Crystal record: Al3InP2Sb2 (Cm)

Al3InP2Sb2 was built from In2PSb (Cm; itself made from InP by substitution) by replacing 75% of the In by Al in an ordered pattern.

How was it computed?
Our DFT code relaxed the cell in PBE, with our DFT code's soft PAW datasets, plane waves to 420 eV, Gaussian smearing of 0.02 eV. That geometry also served for the hybrid PBE0 (VASP).

Computing times, on virtual CPUs of a shared Intel Xeon (Granite Rapids) server
Method | k-points | One run
PBE (our DFT code) | 6×6×3 | 72 s on 1 CPU
mBJ (VASP) | 6×6×3 | not given
PBE0 (VASP) | 3×3×2 | not given
One run is the wall time to compute the 8-atom cell from scratch, at fixed geometry with those k-points, plus any analysis of its bands, orbitals and charges, which differs between methods.

The PBE0 k-mesh misses a band edge, which was reached by a step of 0.12 eV along the PBE bands. The formation energy's elemental references include orthorhombic P.

What does the calculation predict?
Property | Method and value
Band gap (eV) | PBE gives 0.84, PBE0 gives 2.24
Formation energy (eV/atom) | PBE gives −0.290
Volume per atom (Å³) | PBE gives 26.54
Bulk modulus (GPa) | PBE gives 58

In PBE the gap is indirect; the valence edge is mainly Sb p and P p.

What is known of its stability?
At 0 K, PBE finds no imaginary vibration at the zone centre. Its PBE energy of mixing from In2PSb and Al2PSb in the Cm structure is +12 meV/atom.

Where are the atoms?
The crystal is monoclinic (Cm). Its primitive cell in JSON:
{"lattice_angstrom": [[6.9899, -2.1118, 0.0185], [6.9899, 2.1118, 0.0185], [-1.2518, 0.0, 7.1878]], "species": ["P", "P", "Al", "Al", "Al", "In", "Sb", "Sb"], "fractional": [[0.304, 0.304, 0.4428], [0.066, 0.066, 0.6922], [0.0074, 0.0074, 0.9773], [0.7594, 0.7594, 0.2735], [0.2404, 0.2404, 0.7314], [0.4924, 0.4924, 0.5174], [0.8131, 0.8131, 0.9331], [0.5672, 0.5672, 0.1823]]}